Relaxed structures: YSc4Ir5

Films of YSc4Ir5 were cut with (110) or (101) faces. Each has the bulk's composition, and bare surfaces. Indices refer to the conventional cell of the ordered crystal (P4/mmm). On the cubic axes of the simpler crystal in which Sc and Y aren't told apart, (110) is of the type {110} and (101) is of the type {510}. The in-plane lattice was held at the bulk's, and all atoms relaxed.

YSc4Ir5 (P4/mmm), relaxed in r2SCAN+rVV10:
{"group": "P4/mmm", "cell": {"a": 3.162, "c": 17.009}, "sites": [["Ir", "1d", 0.5, 0.5, 0.5], ["Ir", "2h", 0.5, 0.5, 0.1138], ["Ir", "2h", 0.5, 0.5, 0.3064], ["Sc", "2g", 0, 0, 0.2075], ["Sc", "2g", 0, 0, 0.4025], ["Y", "1a", 0, 0, 0]]}

The (110) surface of YSc4Ir5 (P4/mmm), 9.1 Å film, relaxed in r2SCAN:
40
Lattice="17.0623 0 0 0 4.4869 0 0 0 19.8505" pbc="T T F"
Y 0 2.243 6.173
Sc 3.529 2.243 6.477
Sc 6.86 2.243 6.492
Sc 10.202 2.243 6.492
Sc 13.533 2.243 6.477
Ir 1.941 0 6.632
Ir 15.122 0 6.632
Ir 5.216 0 6.7
Ir 8.531 0 6.706
Ir 11.847 0 6.7
Y 0 0 8.718
Ir 1.9 2.243 8.742
Ir 15.162 2.243 8.742
Sc 3.509 0 8.793
Sc 6.858 0 8.797
Sc 10.205 0 8.797
Sc 13.554 0 8.793
Ir 5.201 2.243 8.785
Ir 8.531 2.243 8.787
Ir 11.861 2.243 8.785
Ir 1.9 0 11.108
Ir 5.201 0 11.065
Ir 8.531 0 11.064
Ir 11.861 0 11.065
Ir 15.162 0 11.108
Y 0 2.243 11.132
Sc 3.509 2.243 11.057
Sc 6.858 2.243 11.054
Sc 10.205 2.243 11.054
Sc 13.554 2.243 11.057
Ir 8.531 2.243 13.145
Ir 1.941 2.243 13.218
Ir 5.216 2.243 13.15
Ir 11.847 2.243 13.15
Ir 15.122 2.243 13.218
Sc 3.529 0 13.373
Sc 6.86 0 13.359
Sc 10.202 0 13.359
Sc 13.533 0 13.373
Y 0 0 13.677

The (110) surface of YSc4Ir5 (P4/mmm), 9.1 Å film, relaxed in PBEsol:
40
Lattice="16.9588 0 0 0 4.4495 0 0 0 19.8505" pbc="T T F"
Y 0 2.225 6.228
Sc 3.511 2.225 6.511
Sc 6.823 2.225 6.522
Sc 10.136 2.225 6.522
Sc 13.448 2.225 6.511
Ir 1.925 0 6.677
Ir 5.184 0 6.734
Ir 8.479 0 6.735
Ir 11.775 0 6.734
Ir 15.033 0 6.677
Y 0 0 8.741
Sc 3.487 0 8.811
Sc 6.818 0 8.812
Sc 10.141 0 8.812
Sc 13.471 0 8.811
Ir 1.88 2.225 8.75
Ir 5.168 2.225 8.793
Ir 8.479 2.225 8.794
Ir 11.791 2.225 8.793
Ir 15.078 2.225 8.75
Sc 3.487 2.225 11.039
Sc 6.818 2.225 11.038
Sc 10.141 2.225 11.038
Sc 13.471 2.225 11.039
Ir 1.88 0 11.1
Ir 5.168 0 11.057
Ir 8.479 0 11.057
Ir 11.791 0 11.057
Ir 15.078 0 11.1
Y 0 2.225 11.11
Ir 5.184 2.225 13.116
Ir 8.479 2.225 13.116
Ir 11.775 2.225 13.116
Ir 1.925 2.225 13.173
Ir 15.033 2.225 13.173
Sc 3.511 0 13.34
Sc 6.823 0 13.329
Sc 10.136 0 13.329
Sc 13.448 0 13.34
Y 0 0 13.622

The (110) surface of YSc4Ir5 (P4/mmm), 9.1 Å film, relaxed in r2SCAN+rVV10:
40
Lattice="17.008 0 0 0 4.4713 0 0 0 19.8505" pbc="T T F"
Y 0 2.236 6.176
Sc 3.52 2.236 6.477
Sc 6.842 2.236 6.489
Sc 10.166 2.236 6.489
Sc 13.488 2.236 6.477
Ir 1.933 0 6.645
Ir 15.075 0 6.645
Ir 5.2 0 6.71
Ir 8.504 0 6.711
Ir 11.808 0 6.71
Y 0 0 8.723
Ir 1.892 2.236 8.747
Ir 15.116 2.236 8.747
Sc 3.499 0 8.798
Sc 6.838 0 8.8
Sc 10.17 0 8.8
Sc 13.509 0 8.798
Ir 5.185 2.236 8.79
Ir 8.504 2.236 8.79
Ir 11.823 2.236 8.79
Ir 1.892 0 11.104
Ir 5.185 0 11.061
Ir 8.504 0 11.061
Ir 11.823 0 11.061
Ir 15.116 0 11.104
Y 0 2.236 11.127
Sc 3.499 2.236 11.053
Sc 6.838 2.236 11.05
Sc 10.17 2.236 11.05
Sc 13.509 2.236 11.053
Ir 5.2 2.236 13.14
Ir 8.504 2.236 13.14
Ir 11.808 2.236 13.14
Ir 1.933 2.236 13.206
Ir 15.075 2.236 13.206
Sc 3.52 0 13.374
Sc 6.842 0 13.361
Sc 10.166 0 13.361
Sc 13.488 0 13.374
Y 0 0 13.674

The (101) surface of YSc4Ir5 (P4/mmm), 9.5 Å film, relaxed in r2SCAN:
30
Lattice="17.3532 0 0 0 3.1727 0 0 0 21.8843" pbc="T T F"
Sc 9.7 0 6.721
Ir 1.377 1.586 6.854
Sc 13.068 0 7.345
Ir 4.749 1.586 7.481
Y 16.677 0 7.666
Ir 8.075 1.586 7.863
Sc 2.803 0 8.377
Ir 11.171 1.586 8.399
Sc 6.055 0 8.989
Ir 14.408 1.586 8.953
Ir 0.819 1.586 9.711
Sc 9.262 0 9.777
Ir 4.094 1.586 10.346
Sc 12.552 0 10.401
Y 16.019 0 10.942
Ir 7.342 1.586 10.942
Sc 2.132 0 11.484
Ir 10.59 1.586 11.538
Sc 5.422 0 12.107
Ir 13.865 1.586 12.174
Sc 8.629 0 12.895
Ir 0.275 1.586 12.931
Sc 11.881 0 13.508
Ir 3.513 1.586 13.486
Ir 6.609 1.586 14.022
Y 15.36 0 14.218
Ir 9.935 1.586 14.404
Sc 1.616 0 14.539
Ir 13.307 1.586 15.031
Sc 4.984 0 15.163

The (101) surface of YSc4Ir5 (P4/mmm), 9.5 Å film, relaxed in PBEsol:
30
Lattice="17.2465 0 0 0 3.1462 0 0 0 21.8843" pbc="T T F"
Sc 9.632 0 6.738
Ir 1.358 1.573 6.917
Sc 12.979 0 7.367
Ir 4.727 1.573 7.513
Y 16.556 0 7.694
Ir 8.005 1.573 7.875
Sc 2.794 0 8.409
Ir 11.091 1.573 8.416
Sc 6.025 0 9.015
Ir 14.315 1.573 8.979
Ir 0.81 1.573 9.722
Sc 9.198 0 9.773
Sc 12.469 0 10.401
Ir 4.075 1.573 10.358
Y 15.92 0 10.942
Ir 7.297 1.573 10.942
Sc 2.125 0 11.483
Ir 10.518 1.573 11.526
Sc 5.396 0 12.111
Ir 13.783 1.573 12.163
Sc 8.569 0 12.869
Ir 0.279 1.573 12.905
Sc 11.799 0 13.475
Ir 3.502 1.573 13.468
Ir 6.588 1.573 14.009
Y 15.284 0 14.191
Ir 9.867 1.573 14.371
Sc 1.614 0 14.517
Ir 13.236 1.573 14.967
Sc 4.962 0 15.147

The (101) surface of YSc4Ir5 (P4/mmm), 9.5 Å film, relaxed in r2SCAN+rVV10:
30
Lattice="17.2979 0 0 0 3.1617 0 0 0 21.8843" pbc="T T F"
Sc 9.661 0 6.72
Ir 1.396 1.581 6.86
Sc 13.033 0 7.343
Ir 4.738 1.581 7.484
Y 16.635 0 7.671
Ir 8.032 1.581 7.868
Sc 2.795 0 8.398
Ir 11.132 1.581 8.399
Sc 6.033 0 9.005
Ir 14.368 1.581 8.959
Ir 0.822 1.581 9.719
Sc 9.23 0 9.77
Sc 12.514 0 10.389
Ir 4.082 1.581 10.357
Y 15.967 0 10.942
Ir 7.319 1.581 10.942
Sc 2.123 0 11.495
Ir 10.555 1.581 11.527
Sc 5.407 0 12.115
Ir 13.815 1.581 12.165
Sc 8.604 0 12.879
Ir 0.27 1.581 12.925
Sc 11.842 0 13.486
Ir 3.505 1.581 13.486
Ir 6.605 1.581 14.017
Y 15.3 0 14.213
Ir 9.899 1.581 14.4
Sc 1.604 0 14.542
Ir 13.241 1.581 15.024
Sc 4.976 0 15.165
